Relaxed structures: Ga2SeS

One point defect at a time was put into Ga2SeS: S vacancy; Ga vacancy (next to 1 Ga and 3 Se); F interstitial. The perfect cell has 32 atoms. Its lattice was held, and the atoms relaxed.

Ga2SeS (P-6m2), relaxed in PBE+D3(BJ) (GPAW):
{"group": "P-6m2", "cell": {"a": 3.694, "c": 15.734}, "sites": [["Ga", "2g", 0, 0, 0.0781], ["Ga", "2h", "1/3", "2/3", 0.4222], ["S", "2h", "1/3", "2/3", 0.1453], ["Se", "2g", 0, 0, 0.3443]]}

A neutral S vacancy in Ga2SeS (P-6m2), 32-atom cell, relaxed in PBE+D3(BJ) (GPAW):
{"group": "P3m1", "cell": {"a": 7.388, "c": 15.734}, "sites": [["Ga", "1a", 0, 0, 0.423], ["Ga", "1a", 0, 0, 0.5786], ["Ga", "1b", "1/3", "2/3", 0.074], ["Ga", "1b", "1/3", "2/3", 0.918], ["Ga", "3d", 0.311, 0.1555, 0.9183], ["Ga", "3d", 0.3294, 0.1647, 0.0768], ["Ga", "3d", 0.5001, 0.0003, 0.5802], ["Ga", "3d", 0.5003, 0.0006, 0.4243], ["S", "1a", 0, 0, 0.1473], ["S", "3d", 0.0009, 0.5005, 0.1423], ["S", "3d", 0.5012, 0.0025, 0.8544], ["Se", "1b", "1/3", "2/3", 0.3468], ["Se", "1b", "1/3", "2/3", 0.6575], ["Se", "3d", 0.3317, 0.1659, 0.6579], ["Se", "3d", 0.3342, 0.1671, 0.3459]]}

A neutral Ga vacancy (next to 1 Ga and 3 Se) in Ga2SeS (P-6m2), 32-atom cell, relaxed in PBE+D3(BJ) (GPAW):
31
Lattice="7.3883 0 0 -3.6942 6.3985 0 0 0 15.7338" pbc="T T T"
Ga -0.004 0.014 1.27
Ga 3.698 0.013 1.278
Ga -1.846 3.206 1.291
Ga 1.841 3.207 1.281
S 3.688 2.143 2.34
S -1.849 5.35 2.327
S 1.851 5.341 2.344
S 0.001 2.138 2.351
Se 3.614 0.049 5.404
Se 5.337 3.397 5.378
Se 1.463 3.303 5.939
Se -0.125 0.521 6.174
Ga 3.604 2.225 6.526
Ga -1.918 5.4 6.681
Ga 1.682 5.541 6.9
Ga 0.259 2.284 7.943
Ga 3.784 1.916 8.941
Ga -1.833 5.264 9.15
Ga 1.871 5.24 9.315
Se -1.473 2.864 9.679
Se 1.749 2.854 9.926
Se 3.756 6.172 10.441
Se -0.012 6.333 10.432
S -0.002 2.142 13.477
S 3.697 2.143 13.485
S -1.84 5.333 13.5
S 1.847 5.333 13.485
Ga 0 0.009 14.536
Ga 3.701 0.008 14.548
Ga 1.844 3.202 14.546
Ga -1.843 3.2 14.557

A neutral F interstitial in Ga2SeS (P-6m2), 32-atom cell, spin-polarized, relaxed in PBE+D3(BJ) (GPAW):
{"group": "P-6m2", "cell": {"a": 7.388, "c": 15.734}, "sites": [["F", "1f", "2/3", "1/3", 0.5], ["Ga", "2g", 0, 0, 0.0781], ["Ga", "2h", "1/3", "2/3", 0.4214], ["Ga", "6n", 0.333, 0.1665, 0.4217], ["Ga", "6n", 0.5003, 0.0006, 0.0781], ["S", "2g", 0, 0, 0.3505], ["S", "6n", 0.0022, 0.5011, 0.3549], ["Se", "2h", "1/3", "2/3", 0.1553], ["Se", "6n", 0.3331, 0.1666, 0.1559]]}
